Orthorhombic TiRu6Al5 from first principles

The starting structure is a calculated one from the Alexandria database (agm006066552).

How was it computed?
r2SCAN: meta-GGA DFT (our DFT code), gave the structure
HSE06: hybrid DFT (our DFT code), at the r2SCAN geometry
PBEsol: plane-wave DFT (our DFT code), relaxed for itself
PET-MAD-S 1.6: machine-learned potential, relaxed for itself

Computing times, on virtual CPUs of a shared AMD EPYC server
Method | k-points | One run
r2SCAN (our DFT code) | 8×8×5 | 72 s on 1 CPU
r2SCAN (VASP) | 8×8×5 | not given
PBEsol (our DFT code) | 8×8×5 | 43 s on 1 CPU
r2SCAN+SOC (our DFT code) | 8×8×5 | 94 s on 2 CPUs
HSE06 (our DFT code) | 8×8×5 | 1.7 min on 8 CPUs
HISS (our DFT code) | 8×8×5 | 89 s on 8 CPUs
PET-MAD-S 1.6 | n/a | under 1 s on 1 CPU
One run is the wall time to compute the 12-atom cell from scratch, at fixed geometry with those k-points, plus any analysis of its bands, orbitals and charges, which differs between methods.

HSE06 tends to make a metal's bands too wide and its moments too large, so a GGA is often nearer to measurement. The density of states is a broadened average over interpolated bands, and can be 20% or more from the value at the Fermi level itself.

Where are the atoms?
data_TiRu6Al5
_symmetry_space_group_name_H-M 'Cmmm'
_symmetry_Int_Tables_number 65
_cell_length_a 4.243
_cell_length_b 12.694
_cell_length_c 5.998
_cell_angle_alpha 90
_cell_angle_beta 90
_cell_angle_gamma 90
loop_
_atom_site_label
_atom_site_fract_x
_atom_site_fract_y
_atom_site_fract_z
Al1 0 0 0.5
Al2 0 0.3349 0
Al3 0 0.334 0.5
Ti1 0 0 0
Ru1 0 0.5 0.2543
Ru2 0 0.1684 0.251

What does the calculation predict?
Property | r2SCAN | HSE06 | PBEsol | PET-MAD-S 1.6
Formation energy (eV/atom) | −0.768 | n/a | −0.678 | −0.750
Volume per atom (Å³) | 13.46 | n/a | 13.34 | 13.45
Bulk modulus (GPa) | n/a | n/a | 223 | 198
Density of states within 0.4 eV of E_F (states/eV per atom) | 0.69 | 0.55 | 0.73 | n/a
Shear modulus (GPa) | n/a | n/a | 110 | 104
Debye temperature from elasticity (K) | n/a | n/a | 512 | 499
Highest phonon at Γ (cm⁻¹) | n/a | n/a | 351 | 361

It has no band gap in r2SCAN, and the states at the Fermi level are mainly Ru d. It has none in HSE06 or HISS either.

What is known of its stability?
At 0 K, PBEsol finds no imaginary vibration at the zone centre.